Relaxed structures: ZrTaCN

Films of ZrTaCN with (11-20) faces were cut to different thicknesses. Each has the bulk's composition, and bare surfaces. The in-plane lattice was held at the bulk's, and all atoms relaxed.

The (11-20) surface of ZrTaCN (P3m1), 4.7 Å film, relaxed in PBE (Quantum ESPRESSO):
12
Lattice="5.4688 0 0 0 5.4377 0 0 0 16.1419" pbc="T T F"
Zr 1.325 4.288 6.507
C 2.782 2.714 6.553
N 5.45 2.706 6.624
Ta 4.125 1.204 6.693
Zr 1.392 1.723 8.071
Ta 4.031 3.711 8.071
C 2.77 5.422 8.071
N 5.459 5.382 8.071
Ta 4.125 1.204 9.449
N 5.45 2.706 9.518
C 2.782 2.714 9.589
Zr 1.325 4.288 9.635

The (11-20) surface of ZrTaCN (P3m1), 6.3 Å film, relaxed in PBE (Quantum ESPRESSO):
16
Lattice="5.4688 0 0 0 5.4377 0 0 0 17.7128" pbc="T T F"
Zr 1.365 4.267 6.44
C 2.764 2.71 6.595
Ta 4.111 1.171 6.746
N 5.443 2.74 6.696
C 2.778 5.432 7.975
N 5.438 5.419 7.969
Zr 1.384 1.749 8.079
Ta 4.061 3.701 8.055
Zr 1.384 4.467 9.633
Ta 4.061 0.982 9.658
C 2.778 2.713 9.738
N 5.438 2.7 9.744
N 5.443 0.022 11.017
Ta 4.111 3.89 10.967
C 2.764 5.429 11.118
Zr 1.365 1.548 11.273

The (11-20) surface of ZrTaCN (P3m1), 7.9 Å film, relaxed in PBE (Quantum ESPRESSO):
20
Lattice="5.4688 0 0 0 5.4377 0 0 0 19.2837" pbc="T T F"
Zr 1.368 4.267 6.43
C 2.778 2.712 6.565
Ta 4.13 1.16 6.734
N 5.448 2.73 6.687
Zr 1.407 1.766 8.049
C 2.761 5.42 7.972
N 5.42 0.002 8.053
Ta 4.049 3.667 8.083
Ta 4.055 0.946 9.642
C 2.792 2.732 9.642
N 5.412 2.738 9.642
Zr 1.38 4.514 9.642
N 5.42 0.002 11.231
Zr 1.407 1.766 11.235
Ta 4.049 3.667 11.201
C 2.761 5.42 11.312
Ta 4.13 1.16 12.55
N 5.448 2.73 12.597
C 2.778 2.712 12.718
Zr 1.368 4.267 12.854

The (11-20) surface of ZrTaCN (P3m1), 9.4 Å film, relaxed in PBE (Quantum ESPRESSO):
24
Lattice="5.4688 0 0 0 5.4377 0 0 0 20.8547" pbc="T T F"
Zr 1.373 4.264 6.424
C 2.782 2.713 6.567
Ta 4.132 1.157 6.733
N 5.451 2.734 6.689
Zr 1.403 1.771 8.047
C 2.774 5.423 7.974
N 5.419 5.432 8.041
Ta 4.054 3.654 8.086
Ta 4.05 0.936 9.646
Zr 1.395 4.517 9.601
C 2.778 2.724 9.652
N 5.406 2.74 9.692
C 2.778 0.005 11.203
N 5.406 0.021 11.162
Ta 4.05 3.654 11.209
Zr 1.395 1.798 11.253
Ta 4.054 0.935 12.769
N 5.419 2.714 12.814
Zr 1.403 4.49 12.808
C 2.774 2.704 12.881
Ta 4.132 3.875 14.121
N 5.451 0.015 14.166
C 2.782 5.432 14.287
Zr 1.373 1.545 14.431
